Relaxed structures: Pt2GeSi

The amount of Zn in Pt2GeSi was varied, by putting it in place of one Pt atom (site 2 of 2) in cells of 32, 16 and 8 atoms. In each cell the atoms and the lattice relaxed.

Zn substituting for Pt (site 2 of 2) in Pt2GeSi (P21/m), 6.25% Zn, relaxed in PBEsol (VASP):
32
Lattice="-5.6144 0 -6.0455 5.6199 0 -6.0515 5.6171 -7.3486 -0.003" pbc="T T T"
Pt 0.027 -0.907 -10.822
Pt 2.789 -4.595 -10.157
Si 6.667 -6.43 -9.553
Si 1.029 -2.766 -9.586
Si 4.584 -4.58 -8.552
Si -1.033 -0.931 -8.549
Pt 2.727 -6.43 -7.951
Pt 2.825 -2.753 -7.982
Pt 8.535 -6.43 -7.939
Pt 5.582 -6.43 -7.316
Pt -0.014 -2.786 -7.304
Pt 5.603 -2.725 -7.307
Ge 7.406 -4.602 -6.609
Ge 1.801 -4.55 -6.563
Ge -3.816 -0.962 -6.56
Ge 1.788 -0.91 -6.606
Ge 3.824 -6.43 -5.535
Ge 9.453 -6.43 -5.485
Ge -1.776 -2.768 -5.51
Ge 3.841 -2.743 -5.513
Pt 5.638 -4.578 -4.858
Pt 0.021 -0.934 -4.855
Pt 0.024 -4.605 -4.774
Pt 2.791 -4.602 -4.122
Pt -2.827 -0.91 -4.119
Pt 2.787 -0.916 -4.108
Si 6.62 -6.43 -3.579
Si 1.026 -2.746 -3.537
Si 4.601 -4.587 -2.561
Si -1.016 -0.925 -2.558
Pt 2.822 -2.758 -1.934
Zn 5.634 -6.43 -1.193

Zn substituting for Pt (site 2 of 2) in Pt2GeSi (P21/m), 12.5% Zn, relaxed in PBEsol (VASP):
16
Lattice="-5.6259 3.6757 -0.0097 5.6259 3.6757 0.0097 -0.011 -3.6757 -6.064" pbc="T T T"
Ge -1.826 0.919 -5.569
Ge 3.847 0.919 -5.471
Pt 0.015 -0.914 -4.837
Pt 0.015 2.752 -4.837
Pt -2.85 2.739 -4.122
Pt 2.776 2.775 -4.112
Si 0.969 0.919 -3.553
Si -4.57 0.919 -3.542
Si 4.588 2.737 -2.553
Si -1.038 2.776 -2.562
Pt -2.649 0.919 -1.904
Pt 2.678 0.919 -1.907
Pt -0.062 4.595 -1.308
Zn 0.036 0.919 -1.153
Ge -3.823 2.674 -0.545
Ge 1.803 2.839 -0.536

Zn substituting for Pt (site 2 of 2) in Pt2GeSi (P21/m), 25% Zn, relaxed in PBEsol (VASP):
8
Lattice="0 -3.5384 0 -5.9692 0 -0.1738 -0.1822 0 -5.9368" pbc="T T T"
Ge -1.219 -2.654 -5.357
Pt -3.162 -0.885 -4.924
Pt -5.898 -0.885 -3.982
Si -4.146 -2.654 -3.529
Si -2.094 -0.885 -2.749
Zn -0.281 -2.654 -1.871
Pt -2.923 -2.654 -1.374
Ge -4.883 -0.885 -0.657
